Relaxed structures: BeZnSe2

A uniaxial stress strained BeZnSe2 along [0001]. Positive strain is tensile. The atoms and the rest of the lattice relaxed, so that the only stress is the imposed one.

BeZnSe2 (P3m1), relaxed in r2SCAN (VASP):
{"group": "P3m1", "cell": {"a": 3.82, "c": 6.324}, "sites": [["Be", "1b", "1/3", "2/3", 0.4955], ["Se", "1a", 0, 0, 0.3851], ["Se", "1b", "1/3", "2/3", 0.8485], ["Zn", "1a", 0, 0, 0.9996]]}

BeZnSe2 (P3m1), relaxed in WC (Quantum ESPRESSO):
{"group": "P3m1", "cell": {"a": 3.798, "c": 6.289}, "sites": [["Be", "1b", "1/3", "2/3", 0.4944], ["Se", "1a", 0, 0, 0.3858], ["Se", "1b", "1/3", "2/3", 0.8482], ["Zn", "1a", 0, 0, 0.0004]]}

BeZnSe2 (P3m1), relaxed in OFR2 (VASP):
{"group": "P3m1", "cell": {"a": 3.803, "c": 6.296}, "sites": [["Be", "1b", "1/3", "2/3", 0.4949], ["Se", "1a", 0, 0, 0.385], ["Se", "1b", "1/3", "2/3", 0.8488], ["Zn", "1a", 0, 0, 0]]}

BeZnSe2 (P3m1), -1.5% uniaxial strain along [0001], relaxed in r2SCAN (VASP):
{"group": "P3m1", "cell": {"a": 3.833, "c": 6.229}, "sites": [["Be", "1b", "1/3", "2/3", 0.4944], ["Se", "1a", 0, 0, 0.3864], ["Se", "1b", "1/3", "2/3", 0.8498], ["Zn", "1a", 0, 0, 0.9982]]}

BeZnSe2 (P3m1), -1.5% uniaxial strain along [0001], relaxed in PBEsol (VASP):
{"group": "P3m1", "cell": {"a": 3.811, "c": 6.195}, "sites": [["Be", "1b", "1/3", "2/3", 0.4932], ["Se", "1a", 0, 0, 0.3874], ["Se", "1b", "1/3", "2/3", 0.8493], ["Zn", "1a", 0, 0, 0.9988]]}

BeZnSe2 (P3m1), -1.5% uniaxial strain along [0001], relaxed in WC (Quantum ESPRESSO):
{"group": "P3m1", "cell": {"a": 3.811, "c": 6.195}, "sites": [["Be", "1b", "1/3", "2/3", 0.4931], ["Se", "1a", 0, 0, 0.3872], ["Se", "1b", "1/3", "2/3", 0.8495], ["Zn", "1a", 0, 0, 0.9989]]}

BeZnSe2 (P3m1), -1.5% uniaxial strain along [0001], relaxed in OFR2 (VASP):
{"group": "P3m1", "cell": {"a": 3.817, "c": 6.202}, "sites": [["Be", "1b", "1/3", "2/3", 0.4938], ["Se", "1a", 0, 0, 0.3864], ["Se", "1b", "1/3", "2/3", 0.8502], ["Zn", "1a", 0, 0, 0.9984]]}

BeZnSe2 (P3m1), -3% uniaxial strain along [0001], relaxed in r2SCAN (VASP):
{"group": "P3m1", "cell": {"a": 3.846, "c": 6.134}, "sites": [["Be", "1b", "1/3", "2/3", 0.4931], ["Se", "1a", 0, 0, 0.3878], ["Se", "1b", "1/3", "2/3", 0.8513], ["Zn", "1a", 0, 0, 0.9965]]}

BeZnSe2 (P3m1), -3% uniaxial strain along [0001], relaxed in PBEsol (VASP):
{"group": "P3m1", "cell": {"a": 3.826, "c": 6.101}, "sites": [["Be", "1b", "1/3", "2/3", 0.4917], ["Se", "1a", 0, 0, 0.3891], ["Se", "1b", "1/3", "2/3", 0.8508], ["Zn", "1a", 0, 0, 0.9971]]}

BeZnSe2 (P3m1), -3% uniaxial strain along [0001], relaxed in WC (Quantum ESPRESSO):
{"group": "P3m1", "cell": {"a": 3.825, "c": 6.101}, "sites": [["Be", "1b", "1/3", "2/3", 0.4916], ["Se", "1a", 0, 0, 0.3889], ["Se", "1b", "1/3", "2/3", 0.8511], ["Zn", "1a", 0, 0, 0.9971]]}

BeZnSe2 (P3m1), -3% uniaxial strain along [0001], relaxed in OFR2 (VASP):
{"group": "P3m1", "cell": {"a": 3.828, "c": 6.107}, "sites": [["Be", "1b", "1/3", "2/3", 0.4922], ["Se", "1a", 0, 0, 0.3879], ["Se", "1b", "1/3", "2/3", 0.8515], ["Zn", "1a", 0, 0, 0.9971]]}

BeZnSe2 (P3m1), -4.5% uniaxial strain along [0001], relaxed in r2SCAN (VASP):
{"group": "P3m1", "cell": {"a": 3.861, "c": 6.039}, "sites": [["Be", "1b", "1/3", "2/3", 0.4917], ["Se", "1a", 0, 0, 0.3894], ["Se", "1b", "1/3", "2/3", 0.8531], ["Zn", "1a", 0, 0, 0.9944]]}

BeZnSe2 (P3m1), -4.5% uniaxial strain along [0001], relaxed in PBEsol (VASP):
{"group": "P3m1", "cell": {"a": 3.841, "c": 6.006}, "sites": [["Be", "1b", "1/3", "2/3", 0.49], ["Se", "1a", 0, 0, 0.3909], ["Se", "1b", "1/3", "2/3", 0.8526], ["Zn", "1a", 0, 0, 0.9952]]}

BeZnSe2 (P3m1), -4.5% uniaxial strain along [0001], relaxed in WC (Quantum ESPRESSO):
{"group": "P3m1", "cell": {"a": 3.841, "c": 6.006}, "sites": [["Be", "1b", "1/3", "2/3", 0.4899], ["Se", "1a", 0, 0, 0.3907], ["Se", "1b", "1/3", "2/3", 0.8529], ["Zn", "1a", 0, 0, 0.9952]]}

BeZnSe2 (P3m1), -4.5% uniaxial strain along [0001], relaxed in OFR2 (VASP):
{"group": "P3m1", "cell": {"a": 3.843, "c": 6.013}, "sites": [["Be", "1b", "1/3", "2/3", 0.4908], ["Se", "1a", 0, 0, 0.3897], ["Se", "1b", "1/3", "2/3", 0.8533], ["Zn", "1a", 0, 0, 0.9949]]}

BeZnSe2 (P3m1), -4.5% uniaxial strain along [0001], other dimensions held, relaxed in r2SCAN (VASP):
{"group": "P3m1", "cell": {"a": 3.82, "c": 6.039}, "sites": [["Be", "1b", "1/3", "2/3", 0.4917], ["Se", "1a", 0, 0, 0.3892], ["Se", "1b", "1/3", "2/3", 0.8519], ["Zn", "1a", 0, 0, 0.996]]}

BeZnSe2 (P3m1), -4.5% uniaxial strain along [0001], other dimensions held, relaxed in PBEsol (VASP):
{"group": "P3m1", "cell": {"a": 3.798, "c": 6.006}, "sites": [["Be", "1b", "1/3", "2/3", 0.49], ["Se", "1a", 0, 0, 0.3906], ["Se", "1b", "1/3", "2/3", 0.8511], ["Zn", "1a", 0, 0, 0.997]]}

BeZnSe2 (P3m1), -4.5% uniaxial strain along [0001], other dimensions held, relaxed in WC (Quantum ESPRESSO):
{"group": "P3m1", "cell": {"a": 3.798, "c": 6.006}, "sites": [["Be", "1b", "1/3", "2/3", 0.4899], ["Se", "1a", 0, 0, 0.3904], ["Se", "1b", "1/3", "2/3", 0.8514], ["Zn", "1a", 0, 0, 0.9969]]}

BeZnSe2 (P3m1), -4.5% uniaxial strain along [0001], other dimensions held, relaxed in OFR2 (VASP):
{"group": "P3m1", "cell": {"a": 3.803, "c": 6.013}, "sites": [["Be", "1b", "1/3", "2/3", 0.4908], ["Se", "1a", 0, 0, 0.3894], ["Se", "1b", "1/3", "2/3", 0.8519], ["Zn", "1a", 0, 0, 0.9965]]}
